Relaxed structures: BaNCSCl

One point defect at a time was put into BaNCSCl: N-on-C antisite; C-on-N antisite; S vacancy. The perfect cell has 30 atoms. Its lattice was held, and the atoms relaxed.

BaNCSCl (P21/m), relaxed in PBEsol (VASP):
{"group": "P2_1/m", "cell": {"a": 5.808, "b": 4.569, "c": 8.576, "beta": 98.94}, "sites": [["Ba", "2e", 0.2114, 0.25, 0.3015], ["C", "2e", 0.3926, 0.25, 0.8464], ["Cl", "2e", 0.252, 0.75, 0.5518], ["N", "2e", 0.4184, 0.75, 0.19], ["S", "2e", 0.1343, 0.25, 0.897]]}

A neutral N-on-C antisite in BaNCSCl (P21/m), 30-atom cell, spin-polarized, relaxed in PBEsol (VASP):
30
Lattice="5.8084 -4.5693 -0.0026 -4.4787 0 -8.4702 5.8084 9.1385 -0.0026" pbc="T T T"
S 0.403 -1.144 -7.625
S 0.386 3.394 -7.576
S 6.219 3.437 -7.647
C -1.164 -1.127 -7.192
C 4.653 3.418 -7.204
C -1.176 3.404 -7.131
N 3.511 3.404 -6.88
N 3.5 8.022 -6.88
N 3.487 -1.145 -6.82
Ba 2.158 5.709 -5.98
Ba 2.146 -3.43 -5.918
Ba 2.15 1.142 -5.892
Cl 5.088 1.188 -4.695
Cl 5.078 5.718 -4.69
Cl -0.744 1.141 -4.614
Cl 2.072 -1.166 -3.772
Cl 7.89 3.415 -3.825
Cl 2.075 3.461 -3.815
Ba 5.01 -1.058 -2.585
Ba 5.014 3.464 -2.525
Ba 5.005 7.964 -2.543
N 3.541 -3.261 -1.603
N 3.613 1.179 -1.635
N 3.634 5.721 -1.604
C 2.467 1.176 -1.326
C 8.298 1.154 -1.29
N 8.382 5.309 -1.245
S 0.902 1.178 -0.885
S 6.738 5.715 -0.885
S 6.734 1.157 -0.848

A neutral C-on-N antisite in BaNCSCl (P21/m), 30-atom cell, spin-polarized, relaxed in PBEsol (VASP):
30
Lattice="5.8084 -4.5693 -0.0026 -4.4787 0 -8.4702 5.8084 9.1385 -0.0026" pbc="T T T"
S 6.137 3.614 -7.719
S 0.415 -1.117 -7.57
S 0.419 3.446 -7.605
C -1.161 -1.138 -7.174
C -1.154 3.45 -7.194
C 4.59 3.515 -7.239
N 3.505 -1.121 -6.898
N 3.455 3.45 -6.895
N 3.495 7.992 -6.889
Ba 2.165 -3.404 -5.935
Ba 2.149 1.147 -5.913
Ba 2.136 5.746 -5.908
Cl 5.07 1.136 -4.705
Cl -0.736 1.155 -4.683
Cl 5.071 5.692 -4.704
Cl 2.083 -1.157 -3.798
Cl 2.06 3.436 -3.81
Cl 7.858 3.441 -3.832
Ba 4.972 3.396 -2.585
Ba 4.985 7.996 -2.599
Ba 4.998 -1.176 -2.505
N 3.67 1.134 -1.593
N 3.654 5.705 -1.624
C 3.717 -3.477 -1.414
C 2.522 1.123 -1.288
C 8.318 1.143 -1.311
C 8.29 5.596 -1.12
S 0.943 1.105 -0.897
S 6.75 1.149 -0.88
S 6.693 5.562 -0.842

A neutral S vacancy in BaNCSCl (P21/m), 30-atom cell, relaxed in PBEsol (VASP):
29
Lattice="5.8084 -4.5693 -0.0026 -4.4787 0 -8.4702 5.8084 9.1385 -0.0026" pbc="T T T"
C -1.104 3.437 -7.841
S 0.48 -1.175 -7.587
S 6.181 3.445 -7.55
C -1.082 -1.174 -7.135
N 3.777 -1.139 -7.107
C 4.611 3.454 -7.128
N 3.456 3.455 -6.844
N 3.58 7.968 -6.829
Ba 2.27 -3.411 -5.952
Ba 2.332 1.051 -5.938
Ba 2.182 5.762 -5.829
Cl -0.636 1.136 -4.694
Cl 5.115 1.184 -4.575
Cl 5.079 5.677 -4.602
Cl 2.107 -1.183 -3.839
Cl 2.055 3.392 -3.803
Cl 7.839 3.494 -3.787
Ba 4.952 8.009 -2.576
Ba 4.996 -1.183 -2.545
Ba 4.819 3.46 -2.323
N 3.549 -3.436 -1.578
N 3.587 1.018 -1.611
N 3.513 5.854 -1.583
C 2.441 1.036 -1.304
C 8.181 1.265 -1.261
C 8.219 5.706 -1.243
S 0.879 1.069 -0.863
S 6.618 1.19 -0.818
S 6.657 5.748 -0.784
